Relaxed structures: K2TiCl6

In K2TiCl6, a fraction x of the K atoms was replaced by Rb. Every composition used one cell of 9 atoms with 2 of these sites, and the atoms and the lattice relaxed.

K2TiCl6 (Fm-3m), unstable to distortion according to a learned potential, relaxed in r2SCAN (VASP):
{"group": "Fm-3m", "cell": {"a": 9.793}, "sites": [["Cl", "24e", 0, 0, 0.2395], ["K", "8c", 0.25, 0.25, 0.25], ["Ti", "4a", 0, 0, 0]]}

K2TiCl6 (Fm-3m), unstable to distortion according to a learned potential, relaxed in LDA (SIESTA):
{"group": "Fm-3m", "cell": {"a": 9.44}, "sites": [["Cl", "24e", 0, 0, 0.2457], ["K", "8c", 0.25, 0.25, 0.25], ["Ti", "4a", 0, 0, 0]]}

RbKTiCl6 (F-43m), relaxed in LDA (SIESTA):
{"group": "F-43m", "cell": {"a": 9.524}, "sites": [["Cl", "24f", 0, 0, 0.2439], ["K", "4c", 0.25, 0.25, 0.25], ["Rb", "4d", 0.25, 0.25, 0.75], ["Ti", "4a", 0, 0, 0]]}

Rb2TiCl6 (Fm-3m), relaxed in LDA (SIESTA):
{"group": "Fm-3m", "cell": {"a": 9.594}, "sites": [["Cl", "24e", 0, 0, 0.2424], ["Rb", "8c", 0.25, 0.25, 0.25], ["Ti", "4a", 0, 0, 0]]}
